Nb3Pt2 (I4/mmm)

Nb3Pt2 was derived from Nb3Au2 (I4/mmm) by replacing Au by Pt.

Method
Structure relaxed by r2SCAN in our DFT code. Also run on that structure: the hybrid HSE06 (our DFT code) and RPA@r2SCAN (VASP). Relaxed separately: PBEsol (our DFT code).

Computing times, on virtual CPUs of a shared AMD EPYC server
Method | k-points | One run
r2SCAN (our DFT code) | 12×12×12 | 58 s on 1 CPU
r2SCAN (VASP) | 12×12×12 | not given
PBEsol (our DFT code) | 12×12×12 | 37 s on 1 CPU
r2SCAN+SOC (our DFT code) | 12×12×12 | 2.2 min on 2 CPUs
HSE06 (our DFT code) | 10×10×10 | 52 s on 8 CPUs
RPA@r2SCAN (VASP) | n/a | not given
One run is the wall time to compute the 5-atom cell from scratch, at fixed geometry with those k-points, plus any analysis of its bands, orbitals and charges, which differs between methods. The RPA's time for a cell covers about twenty starts of its program, on the primitive cell and several k-meshes, which count as one run.

The RPA's numerical error is about 5 meV per atom in a crystal with a clear gap and 15 in one without, or at times three times that, so it doesn't resolve smaller differences. HSE06 tends to make a metal's bands too wide and its moments too large, so a GGA is often nearer to measurement. The density of states is a broadened average over interpolated bands, and can be 20% or more from the value at the Fermi level itself.

Structure
data_Nb3Pt2
_symmetry_space_group_name_H-M 'I4/mmm'
_symmetry_Int_Tables_number 139
_cell_length_a 3.358
_cell_length_b 3.358
_cell_length_c 15.129
_cell_angle_alpha 90
_cell_angle_beta 90
_cell_angle_gamma 90
loop_
_atom_site_label
_atom_site_fract_x
_atom_site_fract_y
_atom_site_fract_z
Nb1 0 0 0
Nb2 0 0 0.3908
Pt1 0 0 0.1962

Stability
At 0 K, PBEsol finds no imaginary vibration at the zone centre, though the machine-learned potential PET-MAD-S 1.6 finds it unstable, with imaginary vibration in a supercell of 80 atoms (down to 35i cm⁻¹).

Properties
Property | Method and value
Formation energy (eV/atom) | r2SCAN gives −0.486, PBEsol gives −0.434, RPA@r2SCAN gives −0.470
Volume per atom (Å³) | r2SCAN gives 17.06, PBEsol gives 16.67
Bulk modulus (GPa) | PBEsol gives 221
Density of states at E_F (states/eV per atom) | r2SCAN gives 0.74, HSE06 gives 0.58, PBEsol gives 0.80
Shear modulus (GPa) | PBEsol gives 70
Debye temperature from elasticity (K) | PBEsol gives 300
Highest phonon at Γ (cm⁻¹) | PBEsol gives 219

It has no band gap in r2SCAN. It has none in HSE06 either. The machine-learned potential PET-MAD-S 1.6 disagrees on the shear modulus, giving 43 GPa.